Relaxed structures: BaSnS2

In BaSnS2, every Sn atom was replaced by Ge or Pb. Each began in the structure of BaSnS2, and the atoms and the lattice relaxed within its symmetry.

BaSnS2 (Pm), relaxed in AM05 (VASP):
{"group": "Pm", "cell": {"a": 4.325, "b": 4.346, "c": 6.059, "beta": 105.18}, "sites": [["Ba", "1a", 0.9918, 0, 0.9972], ["S", "1a", 0.2634, 0, 0.5455], ["S", "1b", 0.5244, 0.5, 0.1023], ["Sn", "1b", 0.6184, 0.5, 0.5231]]}

BaSnS2 (Pm), relaxed in HSE06 (VASP):
{"group": "Pm", "cell": {"a": 4.41, "b": 4.337, "c": 6.108, "beta": 104.47}, "sites": [["Ba", "1a", 0.9968, 0, 0.9974], ["S", "1a", 0.2625, 0, 0.5414], ["S", "1b", 0.5281, 0.5, 0.1072], ["Sn", "1b", 0.6107, 0.5, 0.5223]]}

BaSnS2 (Pm), relaxed in PBEsol+D3 (SIESTA):
{"group": "Pm", "cell": {"a": 4.198, "b": 4.383, "c": 6.018, "beta": 106.6}, "sites": [["Ba", "1a", 0.9815, 0, 0.9972], ["S", "1a", 0.2595, 0, 0.549], ["S", "1b", 0.5173, 0.5, 0.0957], ["Sn", "1b", 0.6399, 0.5, 0.5262]]}

BaGeS2 (Pm), relaxed in AM05 (VASP):
{"group": "Pm", "cell": {"a": 4.386, "b": 4.147, "c": 5.885, "beta": 106.59}, "sites": [["Ba", "1a", 0.9813, 0, 0.9845], ["Ge", "1b", 0.6005, 0.5, 0.5158], ["S", "1a", 0.2909, 0, 0.5487], ["S", "1b", 0.5254, 0.5, 0.1191]]}

BaGeS2 (Pm), relaxed in HSE06 (VASP):
{"group": "Pm", "cell": {"a": 4.446, "b": 4.157, "c": 5.928, "beta": 106.29}, "sites": [["Ba", "1a", 0.9815, 0, 0.9841], ["Ge", "1b", 0.5985, 0.5, 0.5149], ["S", "1a", 0.2925, 0, 0.5466], ["S", "1b", 0.5255, 0.5, 0.1226]]}

BaGeS2 (Pm), relaxed in PBEsol+D3 (SIESTA):
{"group": "Pm", "cell": {"a": 4.295, "b": 4.136, "c": 5.869, "beta": 107.21}, "sites": [["Ba", "1a", 0.9799, 0, 0.9829], ["Ge", "1b", 0.6101, 0.5, 0.5208], ["S", "1a", 0.2791, 0, 0.5479], ["S", "1b", 0.5289, 0.5, 0.1166]]}

BaPbS2 (Pm), relaxed in AM05 (VASP):
{"group": "Pm", "cell": {"a": 4.444, "b": 4.341, "c": 6.216, "beta": 90.63}, "sites": [["Ba", "1a", 0.0898, 0, 0.0392], ["Pb", "1b", 0.566, 0.5, 0.5171], ["S", "1a", 0.156, 0, 0.5361], ["S", "1b", 0.5863, 0.5, 0.0758]]}

BaPbS2 (Pm), relaxed in HSE06 (VASP):
{"group": "Pm", "cell": {"a": 4.489, "b": 4.365, "c": 6.269, "beta": 90.58}, "sites": [["Ba", "1a", 0.0889, 0, 0.0385], ["Pb", "1b", 0.5638, 0.5, 0.5152], ["S", "1a", 0.1603, 0, 0.5351], ["S", "1b", 0.5851, 0.5, 0.0794]]}

BaPbS2 (Pm), relaxed in PBEsol+D3 (SIESTA):
{"group": "Pm", "cell": {"a": 4.353, "b": 4.322, "c": 6.126, "beta": 90.6}, "sites": [["Ba", "1a", 0.0906, 0, 0.0391], ["Pb", "1b", 0.5843, 0.5, 0.5285], ["S", "1a", 0.1334, 0, 0.5382], ["S", "1b", 0.5899, 0.5, 0.0623]]}

BaPbS2 (Pm), held on the lattice of BaSnS2, relaxed in AM05 (VASP):
{"group": "Pm", "cell": {"a": 4.325, "b": 4.346, "c": 6.059, "beta": 105.18}, "sites": [["Ba", "1a", 0.0015, 0, 0.0114], ["Pb", "1b", 0.6345, 0.5, 0.5252], ["S", "1a", 0.2396, 0, 0.547], ["S", "1b", 0.5225, 0.5, 0.0846]]}

BaPbS2 (Pm), held on the lattice of BaSnS2, relaxed in HSE06 (VASP):
{"group": "Pm", "cell": {"a": 4.409, "b": 4.337, "c": 6.107, "beta": 104.45}, "sites": [["Ba", "1a", 0.0101, 0, 0.0124], ["Pb", "1b", 0.6236, 0.5, 0.5247], ["S", "1a", 0.2354, 0, 0.5421], ["S", "1b", 0.529, 0.5, 0.089]]}

BaPbS2 (Pm), held on the lattice of BaSnS2, relaxed in PBEsol+D3 (SIESTA):
{"group": "Pm", "cell": {"a": 4.198, "b": 4.384, "c": 6.019, "beta": 106.61}, "sites": [["Ba", "1a", 0.9808, 0, 0.0104], ["Pb", "1b", 0.6705, 0.5, 0.5275], ["S", "1a", 0.2417, 0, 0.5541], ["S", "1b", 0.5051, 0.5, 0.0762]]}
